LaY2LuO6 (Pm)

The starting structure is that of La2O3 (P-3m1), with 1/2 of the La replaced by Y and 1/4 of the La replaced by Lu in one ordered arrangement.

How was it computed?
PBEsol: plane-wave DFT (our DFT code), gave the structure
HSE06@PBE: hybrid DFT (GPAW), at the PBEsol geometry
MACE-MPA-0+D3(BJ): machine-learned potential, relaxed for itself

Computing times, on virtual CPUs of a shared Intel Xeon (Granite Rapids) server
Method | k-points | One run
PBEsol (our DFT code) | 5×7×4 | 88 s on 1 CPU
r2SCAN (our DFT code) | 5×7×4 | 4.6 min on 1 CPU
HSE06@PBE (GPAW) | 3×4×2 | not given
MACE-MPA-0+D3(BJ) | n/a | under 1 s on 1 CPU
One run is the wall time to compute the 10-atom cell from scratch, at fixed geometry with those k-points, plus any analysis of its bands, orbitals and charges, which differs between methods.

Where are the atoms?
The crystal is monoclinic (Pm). Its primitive cell in fractional coordinates:
a, b, c = 5.808, 3.662, 6.465 Å; α, β, γ = 90°, 90.71°, 90°
O 0.354 0 0.8277
O 0.6338 0.5 0.6746
O 0.0112 0.5 0.9804
O 0.3256 0.5 0.3368
O 0.643 0 0.156
O 0.9911 0 0.5296
Y 0.7561 0 0.8299
Y 0.2601 0 0.1509
La 0.7704 0.5 0.3431
Lu 0.2549 0.5 0.6711

La has 7 O at 2.29 to 2.74 Å; Y has 7 O at 2.17 to 2.92 Å; Lu has 7 O at 2.17 to 2.55 Å.

What does the calculation predict?
Property | Method and value
Band gap (eV) | PBEsol gives 3.94, HSE06@PBE gives 5.85
Formation energy (eV/atom) | PBEsol gives −3.538, MACE-MPA-0+D3(BJ) gives −3.740
Volume per atom (Å³) | PBEsol gives 13.75, MACE-MPA-0+D3(BJ) gives 13.98
Bulk modulus (GPa) | PBEsol gives 141, MACE-MPA-0+D3(BJ) gives 136
Harmonic-mean electron mass (m_e) | PBEsol gives 1.130
Shear modulus (GPa) | PBEsol gives 43, MACE-MPA-0+D3(BJ) gives 47

In PBEsol the gap is indirect; the valence edge is mainly O p.

What is known of its stability?
At 0 K, PBEsol finds no imaginary vibration at the zone centre.